Relaxed structures: CaAuInGa

Films of CaAuInGa with (110) faces were cut to different thicknesses. Each has the bulk's composition, and bare surfaces. Indices refer to the conventional cell of the ordered crystal (Cmc21). The in-plane lattice was held at the bulk's, and all atoms relaxed.

The (110) surface of CaAuInGa (Cmc21), 4.2 Å film, relaxed in r2SCAN (VASP):
8
Lattice="7.1783 0 0 0 5.7674 0 0 0 16.4494" pbc="T T F"
Ca 6.688 0.803 6.624
In 1.376 3.746 7.123
Au 3.713 2.023 7.308
Ga 5.697 3.664 7.815
Ga 2.108 0.296 8.635
Au 0.124 1.937 9.141
In 4.965 0.214 9.326
Ca 3.099 3.157 9.826

The (110) surface of CaAuInGa (Cmc21), 4.2 Å film, relaxed in PBEsol (GPAW):
8
Lattice="7.1165 0 0 0 5.7191 0 0 0 16.4494" pbc="T T F"
Ca 6.643 0.798 6.639
In 1.361 3.691 7.148
Au 3.673 2.008 7.29
Ga 5.647 3.649 7.827
Ga 2.088 0.277 8.622
Au 0.115 1.919 9.16
In 4.919 0.236 9.301
Ca 3.085 3.129 9.81

The (110) surface of CaAuInGa (Cmc21), 8.3 Å film, relaxed in r2SCAN (VASP):
16
Lattice="7.1783 0 0 0 5.7674 0 0 0 20.6072" pbc="T T F"
Ca 0.037 0.981 6.605
Au 3.416 2.103 7.259
In 1.255 3.808 7.477
Ga 5.664 3.456 7.577
In 4.861 0.166 8.591
Ga 2.009 0.435 8.822
Au 7.023 1.957 9.526
Ca 3.505 3.149 9.974
Ca 7.094 4.771 10.633
Au 3.434 0.195 11.082
Ga 5.598 1.718 11.785
In 1.272 1.986 12.017
Ga 2.075 4.464 13.03
In 4.845 4.112 13.13
Au 7.005 0.05 13.348
Ca 3.626 1.171 14.002

The (110) surface of CaAuInGa (Cmc21), 8.3 Å film, relaxed in PBEsol (GPAW):
16
Lattice="7.1165 0 0 0 5.7191 0 0 0 20.6072" pbc="T T F"
Ca 0.056 0.962 6.618
Au 3.367 2.059 7.247
In 1.235 3.764 7.514
Ga 5.602 3.422 7.578
In 4.844 0.176 8.605
Ga 1.989 0.412 8.839
Au 6.973 1.94 9.523
Ca 3.466 3.129 9.953
Ca 7.024 4.725 10.655
Au 3.415 0.194 11.085
Ga 5.547 1.723 11.768
In 1.286 1.959 12.002
Ga 2.044 4.432 13.029
In 4.793 4.09 13.093
Au 6.925 0.076 13.36
Ca 3.614 1.172 13.989

The (110) surface of CaAuInGa (Cmc21), 12.5 Å film, relaxed in r2SCAN (VASP):
24
Lattice="7.1783 0 0 0 5.7674 0 0 0 24.765" pbc="T T F"
Ca 7.159 0.996 6.602
Au 3.457 2.136 7.25
In 1.266 3.819 7.482
Ga 5.673 3.526 7.555
In 4.85 0.181 8.656
Ga 2.01 0.48 8.78
Au 6.991 1.996 9.479
Ca 3.559 3.132 9.955
Ca 0.002 4.798 10.629
Au 3.386 0.174 11.131
Ga 5.609 1.656 11.775
In 1.283 1.885 11.911
In 4.872 4.228 12.854
Ga 2.02 4.457 12.99
Au 6.975 0.171 13.634
Ca 3.591 1.315 14.136
Ca 7.148 2.98 14.81
Au 3.401 4.116 15.286
Ga 5.599 5.633 15.985
In 1.261 0.164 16.109
Ga 2.084 2.586 17.21
In 4.856 2.294 17.283
Au 7.046 3.977 17.515
Ca 3.57 5.117 18.163

The (110) surface of CaAuInGa (Cmc21), 12.5 Å film, relaxed in PBEsol (GPAW):
24
Lattice="7.1165 0 0 0 5.7191 0 0 0 24.765" pbc="T T F"
Ca 7.115 0.979 6.629
Au 3.408 2.098 7.253
In 1.25 3.782 7.531
Ga 5.609 3.498 7.551
In 4.828 0.19 8.674
Ga 1.987 0.467 8.816
Au 6.933 1.984 9.488
Ca 3.53 3.11 9.955
Ca 7.107 4.757 10.651
Au 3.369 0.172 11.137
Ga 5.557 1.646 11.783
In 1.281 1.878 11.909
In 4.839 4.183 12.856
Ga 1.998 4.416 12.982
Au 6.928 0.171 13.628
Ca 3.549 1.305 14.114
Ca 7.088 2.952 14.81
Au 3.374 4.078 15.277
Ga 5.545 5.595 15.949
In 1.27 0.152 16.091
In 4.808 2.28 17.234
Ga 2.051 2.563 17.214
Au 6.967 3.964 17.512
Ca 3.557 5.082 18.136
